Computed properties of Y2Ga2AlN5 (Cm)

Y2Ga2AlN5 was modelled from Y2Sc2InN5 (Cm; itself made from ScN by substitution) by replacing In by Al, then replacing Sc by Ga.

Method
The geometry is from PBEsol (VASP, 520 eV cutoff) under symmetry constraints. Single-point runs followed with LAK (VASP). Values from the machine-learned potential PET-OMAD-S follow a separate relaxation.

Computing times, on virtual CPUs of a shared server
Method | k-points | One run
PBEsol (VASP) | 6×6×5 | 4.9 min on 1 CPU
LAK (VASP) | 6×6×5 | 7.2 min on 2 CPUs
PET-OMAD-S | n/a | under 1 s on 1 CPU
One run is the wall time to compute the 10-atom cell from scratch, at fixed geometry with those k-points, plus any analysis of its bands, orbitals and charges, which differs between methods.

A machine-learned potential finds that this structure, once disturbed, distorts and gains at least 197 meV per atom. In PBEsol, the conduction edge lies off the points of symmetry and was only roughly located, which at times puts the electron mass 10% or more off.

Structure
The crystal is monoclinic (Cm). Its primitive cell in POSCAR format:
Y2Ga2AlN5
1.0
4.816 -2.2804 0.3623
4.816 2.2804 0.3623
-4.3446 0 5.095
N Ga Y Al
5 2 2 1
Direct
0.9115 0.9115 0.2055
0.6753 0.6753 0.5529
0.4678 0.4678 0.9886
0.2691 0.2691 0.3155
0.0471 0.0471 0.7631
0.8279 0.8279 0.4346
0.4374 0.4374 0.2457
0.6344 0.6344 0.8635
0.2056 0.2056 0.5949
0.024 0.024 0.0357

Properties
Property | Method and value
Band gap (eV) | PBEsol gives 1.79, LAK gives 2.55
Formation energy (eV/atom) | PBEsol gives −0.969, PET-OMAD-S gives −0.964
Volume per atom (Å³) | PBEsol gives 11.91, PET-OMAD-S gives 11.87
Harmonic-mean electron mass (m_e) | PBEsol gives 0.805
Harmonic-mean hole mass (m_e) | PBEsol gives 0.56

In PBEsol the gap is indirect; the valence edge is mainly N p; the conduction edge is mainly Y d and Ga s.

Stability
At 0 K, PET-OMAD-S finds it unstable, with imaginary vibration at the zone centre (down to 269i cm⁻¹).